Relaxed structures: Mg2Ge

In Mg2Ge, one Mg atom in 16 (12-fold site) was replaced by Al, Cd or Pb. All runs used one cell of 24 atoms, in which the atoms and the lattice relaxed.

Mg2Ge (P4/nmm), relaxed in SOGGA11 (VASP):
{"group": "P4/nmm", "origin": 2, "cell": {"a": 4.3, "c": 7.045}, "sites": [["Ge", "2c", 0.25, 0.25, 0.7525], ["Mg", "2a", 0.25, 0.75, 0], ["Mg", "2c", 0.25, 0.25, 0.3693]]}

Mg2Ge (P4/nmm), relaxed in r2SCAN+SOC (our DFT code):
{"group": "P4/nmm", "origin": 2, "cell": {"a": 4.2, "c": 6.918}, "sites": [["Ge", "2c", 0.25, 0.25, 0.7446], ["Mg", "2a", 0.25, 0.75, 0], ["Mg", "2c", 0.25, 0.25, 0.3578]]}

Mg2Ge (P4/nmm), relaxed in HSE06 (our DFT code):
{"group": "P4/nmm", "origin": 2, "cell": {"a": 4.209, "c": 6.949}, "sites": [["Ge", "2c", 0.25, 0.25, 0.7454], ["Mg", "2a", 0.25, 0.75, 0], ["Mg", "2c", 0.25, 0.25, 0.3596]]}

Mg2Ge (P4/nmm), relaxed in HISS (our DFT code):
{"group": "P4/nmm", "origin": 2, "cell": {"a": 4.208, "c": 6.915}, "sites": [["Ge", "2c", 0.25, 0.25, 0.7465], ["Mg", "2a", 0.25, 0.75, 0], ["Mg", "2c", 0.25, 0.25, 0.3605]]}

Mg2Ge (P4/nmm), relaxed in LDA (CP2K):
{"group": "P4/nmm", "origin": 2, "cell": {"a": 4.172, "c": 6.936}, "sites": [["Ge", "2c", 0.25, 0.25, 0.7433], ["Mg", "2a", 0.25, 0.75, 0], ["Mg", "2c", 0.25, 0.25, 0.3586]]}

Al substituting for Mg (12-fold site) in Mg2Ge (P4/nmm), 1 in 16, relaxed in r2SCAN (our DFT code):
{"group": "I-4m2", "cell": {"a": 8.412, "c": 13.7}, "sites": [["Al", "2a", 0, 0, 0], ["Ge", "8i", 0, 0.2409, 0.1256], ["Ge", "8i", 0, 0.2517, 0.6273], ["Mg", "2b", 0, 0, 0.5], ["Mg", "4f", 0, 0.5, 0.0047], ["Mg", "8g", 0.2494, 0.2494, 0], ["Mg", "8i", 0, 0.2328, 0.321], ["Mg", "8i", 0, 0.2561, 0.8229]]}

Al substituting for Mg (12-fold site) in Mg2Ge (P4/nmm), 1 in 16, relaxed in PBEsol (our DFT code):
{"group": "I-4m2", "cell": {"a": 8.365, "c": 13.79}, "sites": [["Al", "2a", 0, 0, 0], ["Ge", "8i", 0, 0.2418, 0.1265], ["Ge", "8i", 0, 0.2515, 0.628], ["Mg", "2b", 0, 0, 0.5], ["Mg", "4f", 0, 0.5, 0.0038], ["Mg", "8g", 0.2493, 0.2493, 0], ["Mg", "8i", 0, 0.237, 0.3215], ["Mg", "8i", 0, 0.2551, 0.8229]]}

Al substituting for Mg (12-fold site) in Mg2Ge (P4/nmm), 1 in 16, relaxed in SOGGA11 (VASP):
{"group": "I-4m2", "cell": {"a": 8.599, "c": 13.984}, "sites": [["Al", "2a", 0, 0, 0], ["Ge", "8i", 0, 0.2396, 0.1209], ["Ge", "8i", 0, 0.2511, 0.6238], ["Mg", "2b", 0, 0, 0.5], ["Mg", "4f", 0, 0.5, 0.0058], ["Mg", "8g", 0.25, 0.25, 0], ["Mg", "8i", 0, 0.2315, 0.3141], ["Mg", "8i", 0, 0.2586, 0.8176]]}

Al substituting for Mg (12-fold site) in Mg2Ge (P4/nmm), 1 in 16, relaxed in r2SCAN+SOC (our DFT code):
{"group": "I-4m2", "cell": {"a": 8.412, "c": 13.697}, "sites": [["Al", "2a", 0, 0, 0], ["Ge", "8i", 0, 0.2408, 0.1256], ["Ge", "8i", 0, 0.2517, 0.6273], ["Mg", "2b", 0, 0, 0.5], ["Mg", "4f", 0, 0.5, 0.0048], ["Mg", "8g", 0.2494, 0.2494, 0], ["Mg", "8i", 0, 0.2326, 0.321], ["Mg", "8i", 0, 0.2559, 0.8229]]}

Al substituting for Mg (12-fold site) in Mg2Ge (P4/nmm), 1 in 16, relaxed in HSE06 (our DFT code):
{"group": "I-4m2", "cell": {"a": 8.429, "c": 13.766}, "sites": [["Al", "2a", 0, 0, 0], ["Ge", "8i", 0, 0.2404, 0.125], ["Ge", "8i", 0, 0.2516, 0.6268], ["Mg", "2b", 0, 0, 0.5], ["Mg", "4f", 0, 0.5, 0.0049], ["Mg", "8g", 0.2495, 0.2495, 0], ["Mg", "8i", 0, 0.2316, 0.3199], ["Mg", "8i", 0, 0.2567, 0.8222]]}

Al substituting for Mg (12-fold site) in Mg2Ge (P4/nmm), 1 in 16, relaxed in LDA (CP2K):
{"group": "I-4m2", "cell": {"a": 8.348, "c": 13.746}, "sites": [["Al", "2a", 0, 0, 0], ["Ge", "8i", 0, 0.2398, 0.1258], ["Ge", "8i", 0, 0.2514, 0.6277], ["Mg", "2b", 0, 0, 0.5], ["Mg", "4f", 0, 0.5, 0.0045], ["Mg", "8g", 0.2492, 0.2492, 0], ["Mg", "8i", 0, 0.2374, 0.3205], ["Mg", "8i", 0, 0.2563, 0.8222]]}

Cd substituting for Mg (12-fold site) in Mg2Ge (P4/nmm), 1 in 16, relaxed in r2SCAN (our DFT code):
{"group": "I-4m2", "cell": {"a": 8.402, "c": 13.85}, "sites": [["Cd", "2a", 0, 0, 0], ["Ge", "8i", 0, 0.2531, 0.6268], ["Ge", "8i", 0, 0.2589, 0.1305], ["Mg", "2b", 0, 0, 0.5], ["Mg", "4f", 0, 0.5, 0.0006], ["Mg", "8g", 0.2477, 0.2477, 0], ["Mg", "8i", 0, 0.2439, 0.3227], ["Mg", "8i", 0, 0.2513, 0.8207]]}

Cd substituting for Mg (12-fold site) in Mg2Ge (P4/nmm), 1 in 16, relaxed in PBEsol (our DFT code):
{"group": "I-4m2", "cell": {"a": 8.355, "c": 13.928}, "sites": [["Cd", "2a", 0, 0, 0], ["Ge", "8i", 0, 0.2532, 0.6277], ["Ge", "8i", 0, 0.2581, 0.1313], ["Mg", "2b", 0, 0, 0.5], ["Mg", "4f", 0, 0.5, 0.0006], ["Mg", "8g", 0.2474, 0.2474, 0], ["Mg", "8i", 0, 0.2437, 0.3231], ["Mg", "8i", 0, 0.2496, 0.8211]]}

Cd substituting for Mg (12-fold site) in Mg2Ge (P4/nmm), 1 in 16, relaxed in SOGGA11 (VASP):
{"group": "I-4m2", "cell": {"a": 8.593, "c": 14.128}, "sites": [["Cd", "2a", 0, 0, 0], ["Ge", "8i", 0, 0.2514, 0.6237], ["Ge", "8i", 0, 0.2606, 0.1259], ["Mg", "2b", 0, 0, 0.5], ["Mg", "4f", 0, 0.5, 0.5015], ["Mg", "8g", 0.2485, 0.2485, 0], ["Mg", "8i", 0, 0.2475, 0.3164], ["Mg", "8i", 0, 0.2523, 0.8153]]}

Cd substituting for Mg (12-fold site) in Mg2Ge (P4/nmm), 1 in 16, relaxed in r2SCAN+SOC (our DFT code):
{"group": "I-4m2", "cell": {"a": 8.401, "c": 13.846}, "sites": [["Cd", "2a", 0, 0, 0], ["Ge", "8i", 0, 0.2531, 0.6268], ["Ge", "8i", 0, 0.2588, 0.1305], ["Mg", "2b", 0, 0, 0.5], ["Mg", "4f", 0, 0.5, 0.0006], ["Mg", "8g", 0.2477, 0.2477, 0], ["Mg", "8i", 0, 0.2439, 0.3227], ["Mg", "8i", 0, 0.2513, 0.8207]]}

Cd substituting for Mg (12-fold site) in Mg2Ge (P4/nmm), 1 in 16, relaxed in HSE06 (our DFT code):
{"group": "I-4m2", "cell": {"a": 8.423, "c": 13.905}, "sites": [["Cd", "2a", 0, 0, 0], ["Ge", "8i", 0, 0.253, 0.6266], ["Ge", "8i", 0, 0.2596, 0.1299], ["Mg", "2b", 0, 0, 0.5], ["Mg", "4f", 0, 0.5, 0.0001], ["Mg", "8g", 0.2481, 0.2481, 0], ["Mg", "8i", 0, 0.2438, 0.3217], ["Mg", "8i", 0, 0.2523, 0.8201]]}

Cd substituting for Mg (12-fold site) in Mg2Ge (P4/nmm), 1 in 16, relaxed in LDA (CP2K):
{"group": "I-4m2", "cell": {"a": 8.341, "c": 13.881}, "sites": [["Cd", "2a", 0, 0, 0], ["Ge", "8i", 0, 0.2527, 0.6275], ["Ge", "8i", 0, 0.2585, 0.1311], ["Mg", "2b", 0, 0, 0.5], ["Mg", "4f", 0, 0.5, 0], ["Mg", "8g", 0.2467, 0.2467, 0], ["Mg", "8i", 0, 0.2442, 0.3227], ["Mg", "8i", 0, 0.2497, 0.8205]]}

Pb substituting for Mg (12-fold site) in Mg2Ge (P4/nmm), 1 in 16, relaxed in r2SCAN (our DFT code):
{"group": "I-4m2", "cell": {"a": 8.496, "c": 13.908}, "sites": [["Ge", "8i", 0, 0.2501, 0.6273], ["Ge", "8i", 0, 0.2743, 0.1326], ["Mg", "2b", 0, 0, 0.5], ["Mg", "4f", 0, 0.5, 0.5032], ["Mg", "8g", 0.2496, 0.2496, 0.5], ["Mg", "8i", 0, 0.2381, 0.3228], ["Mg", "8i", 0, 0.2612, 0.8201], ["Pb", "2a", 0, 0, 0]]}

Pb substituting for Mg (12-fold site) in Mg2Ge (P4/nmm), 1 in 16, relaxed in PBEsol (our DFT code):
{"group": "I-4m2", "cell": {"a": 8.45, "c": 13.98}, "sites": [["Ge", "8i", 0, 0.25, 0.6282], ["Ge", "8i", 0, 0.2761, 0.1333], ["Mg", "2b", 0, 0, 0.5], ["Mg", "4f", 0, 0.5, 0.5045], ["Mg", "8g", 0.2495, 0.2495, 0.5], ["Mg", "8i", 0, 0.2369, 0.3231], ["Mg", "8i", 0, 0.2582, 0.8204], ["Pb", "2a", 0, 0, 0]]}

Pb substituting for Mg (12-fold site) in Mg2Ge (P4/nmm), 1 in 16, relaxed in SOGGA11 (VASP):
{"group": "I-4m2", "cell": {"a": 8.662, "c": 14.188}, "sites": [["Ge", "8i", 0, 0.2493, 0.6244], ["Ge", "8i", 0, 0.2747, 0.1275], ["Mg", "2b", 0, 0, 0.5], ["Mg", "4f", 0, 0.5, 0.5058], ["Mg", "8g", 0.2497, 0.2497, 0.5], ["Mg", "8i", 0, 0.2427, 0.3164], ["Mg", "8i", 0, 0.2585, 0.8153], ["Pb", "2a", 0, 0, 0]]}

Pb substituting for Mg (12-fold site) in Mg2Ge (P4/nmm), 1 in 16, relaxed in r2SCAN+SOC (our DFT code):
{"group": "I-4m2", "cell": {"a": 8.487, "c": 13.915}, "sites": [["Ge", "8i", 0, 0.2504, 0.6272], ["Ge", "8i", 0, 0.2744, 0.1329], ["Mg", "2b", 0, 0, 0.5], ["Mg", "4f", 0, 0.5, 0.503], ["Mg", "8g", 0.2499, 0.2499, 0], ["Mg", "8i", 0, 0.2377, 0.323], ["Mg", "8i", 0, 0.2609, 0.82], ["Pb", "2a", 0, 0, 0]]}

Pb substituting for Mg (12-fold site) in Mg2Ge (P4/nmm), 1 in 16, relaxed in HSE06 (our DFT code):
{"group": "I-4m2", "cell": {"a": 8.514, "c": 13.966}, "sites": [["Ge", "8i", 0, 0.2502, 0.6271], ["Ge", "8i", 0, 0.274, 0.1318], ["Mg", "2b", 0, 0, 0.5], ["Mg", "4f", 0, 0.5, 0.5035], ["Mg", "8g", 0.2491, 0.2491, 0.5], ["Mg", "8i", 0, 0.2365, 0.3219], ["Mg", "8i", 0, 0.2616, 0.8196], ["Pb", "2a", 0, 0, 0]]}

Pb substituting for Mg (12-fold site) in Mg2Ge (P4/nmm), 1 in 16, relaxed in HISS (our DFT code):
{"group": "I-4m2", "cell": {"a": 8.507, "c": 13.906}, "sites": [["Ge", "8i", 0, 0.2507, 0.6265], ["Ge", "8i", 0, 0.2728, 0.1312], ["Mg", "2b", 0, 0, 0.5], ["Mg", "4f", 0, 0.5, 0.5027], ["Mg", "8g", 0.2492, 0.2492, 0.5], ["Mg", "8i", 0, 0.2364, 0.3214], ["Mg", "8i", 0, 0.2629, 0.8192], ["Pb", "2a", 0, 0, 0]]}

Pb substituting for Mg (12-fold site) in Mg2Ge (P4/nmm), 1 in 16, relaxed in LDA (CP2K):
{"group": "I-4m2", "cell": {"a": 8.431, "c": 13.931}, "sites": [["Ge", "8i", 0, 0.2496, 0.6279], ["Ge", "8i", 0, 0.2734, 0.1327], ["Mg", "2b", 0, 0, 0.5], ["Mg", "4f", 0, 0.5, 0.5044], ["Mg", "8g", 0.2497, 0.2497, 0], ["Mg", "8i", 0, 0.2383, 0.3226], ["Mg", "8i", 0, 0.2564, 0.8199], ["Pb", "2a", 0, 0, 0]]}
